Relaxed structures: Ti8In

Films of Ti8In with (100) faces were cut to different thicknesses. Each has the bulk's composition, and bare surfaces. Indices refer to the conventional cell of the ordered crystal (I4/mmm). On the cubic axes of the simpler crystal in which Ti and In aren't told apart, (100) is of the type {110}. The in-plane lattice was held at the bulk's, and all atoms relaxed.

The (100) surface of Ti8In (I4/mmm), 4.4 Å film, relaxed in r2SCAN:
9
Lattice="8.9396 0 0 0 3.9885 0 0 0 16.0497" pbc="T T F"
Ti 0 0 6.654
Ti 2.891 0 6.694
Ti 6.049 0 6.694
Ti 1.43 1.994 8.025
In 4.47 1.994 8.025
Ti 7.51 1.994 8.025
Ti 0 0 9.396
Ti 2.891 0 9.356
Ti 6.049 0 9.356

The (100) surface of Ti8In (I4/mmm), 4.4 Å film, relaxed in PBEsol:
9
Lattice="8.8714 0 0 0 3.9114 0 0 0 16.0497" pbc="T T F"
Ti 0 0 6.658
Ti 2.877 0 6.695
Ti 5.994 0 6.695
Ti 1.42 1.956 8.025
In 4.436 1.956 8.025
Ti 7.451 1.956 8.025
Ti 0 0 9.392
Ti 2.877 0 9.354
Ti 5.994 0 9.354

The (100) surface of Ti8In (I4/mmm), 8.9 Å film, relaxed in r2SCAN:
18
Lattice="8.9396 0 0 0 3.9885 0 0 0 20.4854" pbc="T T F"
Ti 2.86 0 6.644
Ti 6.08 0 6.644
Ti 0 0 6.715
In 4.47 1.994 7.904
Ti 1.482 1.994 8.117
Ti 7.457 1.994 8.117
Ti 0 0 9.478
Ti 2.946 0 9.496
Ti 5.994 0 9.496
Ti 1.524 1.994 10.989
Ti 4.47 1.994 11.007
Ti 7.416 1.994 10.989
Ti 2.988 0 12.368
Ti 5.952 0 12.368
In 0 0 12.582
Ti 1.61 1.994 13.841
Ti 4.47 1.994 13.771
Ti 7.329 1.994 13.841

The (100) surface of Ti8In (I4/mmm), 8.9 Å film, relaxed in PBEsol:
18
Lattice="8.8714 0 0 0 3.9114 0 0 0 20.4854" pbc="T T F"
Ti 2.823 0 6.675
Ti 6.048 0 6.675
Ti 0 0 6.753
In 4.436 1.956 7.926
Ti 1.475 1.956 8.132
Ti 7.396 1.956 8.132
Ti 0 0 9.495
Ti 2.938 0 9.512
Ti 5.933 0 9.512
Ti 1.498 1.956 10.973
Ti 4.436 1.956 10.991
Ti 7.374 1.956 10.973
Ti 2.961 0 12.353
Ti 5.911 0 12.353
In 0 0 12.56
Ti 4.436 1.956 13.732
Ti 1.612 1.956 13.811
Ti 7.259 1.956 13.811

The (100) surface of Ti8In (I4/mmm), 13.3 Å film, relaxed in r2SCAN:
27
Lattice="8.9396 0 0 0 3.9885 0 0 0 24.9211" pbc="T T F"
Ti 2.903 0 6.609
Ti 6.036 0 6.609
Ti 0 0 6.699
In 4.47 1.994 7.911
Ti 1.485 1.994 8.089
Ti 7.455 1.994 8.089
Ti 0 0 9.453
Ti 2.953 0 9.478
Ti 5.986 0 9.478
Ti 1.548 1.994 10.92
Ti 7.392 1.994 10.92
Ti 4.47 1.994 11.014
In 0 0 12.461
Ti 3.044 0 12.461
Ti 5.895 0 12.461
Ti 4.47 1.994 13.907
Ti 1.548 1.994 14.001
Ti 7.392 1.994 14.001
Ti 2.953 0 15.443
Ti 5.986 0 15.443
Ti 0 0 15.468
Ti 1.485 1.994 16.833
Ti 7.455 1.994 16.833
In 4.47 1.994 17.01
Ti 0 0 18.222
Ti 2.903 0 18.312
Ti 6.036 0 18.312

The (100) surface of Ti8In (I4/mmm), 13.3 Å film, relaxed in PBEsol:
27
Lattice="8.8714 0 0 0 3.9114 0 0 0 24.9211" pbc="T T F"
Ti 2.88 0 6.641
Ti 5.992 0 6.641
Ti 0 0 6.761
In 4.436 1.956 7.952
Ti 1.478 1.956 8.106
Ti 7.394 1.956 8.106
Ti 0 0 9.49
Ti 2.945 0 9.508
Ti 5.926 0 9.508
Ti 1.541 1.956 10.928
Ti 7.33 1.956 10.928
Ti 4.436 1.956 11.02
In 0 0 12.461
Ti 3.012 0 12.461
Ti 5.859 0 12.461
Ti 4.436 1.956 13.901
Ti 1.541 1.956 13.993
Ti 7.33 1.956 13.993
Ti 0 0 15.431
Ti 2.945 0 15.413
Ti 5.926 0 15.413
Ti 1.478 1.956 16.816
Ti 7.394 1.956 16.816
In 4.436 1.956 16.969
Ti 0 0 18.16
Ti 2.88 0 18.28
Ti 5.992 0 18.28

The (100) surface of Ti8In (I4/mmm), 17.7 Å film, relaxed in r2SCAN:
36
Lattice="8.9396 0 0 0 3.9885 0 0 0 29.3568" pbc="T T F"
Ti 2.903 0 6.592
Ti 6.037 0 6.592
Ti 0 0 6.677
In 4.47 1.994 7.897
Ti 1.483 1.994 8.068
Ti 7.457 1.994 8.068
Ti 0 0 9.432
Ti 2.955 0 9.463
Ti 5.985 0 9.463
Ti 1.546 1.994 10.904
Ti 7.394 1.994 10.904
Ti 4.47 1.994 11.004
In 0 0 12.441
Ti 3.037 0 12.453
Ti 5.902 0 12.453
Ti 4.47 1.994 13.891
Ti 1.539 1.994 13.98
Ti 7.401 1.994 13.98
Ti 2.931 0 15.377
Ti 6.009 0 15.377
Ti 0 0 15.466
Ti 1.433 1.994 16.904
In 4.47 1.994 16.915
Ti 7.507 1.994 16.904
Ti 0 0 18.353
Ti 2.924 0 18.453
Ti 6.016 0 18.453
Ti 1.515 1.994 19.894
Ti 4.47 1.994 19.925
Ti 7.425 1.994 19.894
Ti 2.987 0 21.288
Ti 5.952 0 21.288
In 0 0 21.46
Ti 4.47 1.994 22.68
Ti 1.567 1.994 22.764
Ti 7.373 1.994 22.764

The (100) surface of Ti8In (I4/mmm), 17.7 Å film, relaxed in PBEsol:
36
Lattice="8.8714 0 0 0 3.9114 0 0 0 29.3568" pbc="T T F"
Ti 2.88 0 6.644
Ti 5.992 0 6.644
Ti 0 0 6.759
In 4.436 1.956 7.957
Ti 1.478 1.956 8.105
Ti 7.393 1.956 8.105
Ti 0 0 9.485
Ti 2.949 0 9.513
Ti 5.923 0 9.513
Ti 1.541 1.956 10.929
Ti 7.33 1.956 10.929
Ti 4.436 1.956 11.032
In 0 0 12.456
Ti 3.006 0 12.46
Ti 5.865 0 12.46
Ti 4.436 1.956 13.907
Ti 1.527 1.956 13.982
Ti 7.345 1.956 13.982
Ti 0 0 15.449
Ti 2.909 0 15.374
Ti 5.962 0 15.374
Ti 1.43 1.956 16.896
In 4.436 1.956 16.901
Ti 7.442 1.956 16.896
Ti 0 0 18.325
Ti 2.895 0 18.428
Ti 5.977 0 18.428
Ti 1.487 1.956 19.844
Ti 7.384 1.956 19.844
Ti 4.436 1.956 19.872
Ti 2.958 0 21.252
Ti 5.914 0 21.252
In 0 0 21.399
Ti 4.436 1.956 22.598
Ti 1.556 1.956 22.713
Ti 7.315 1.956 22.713
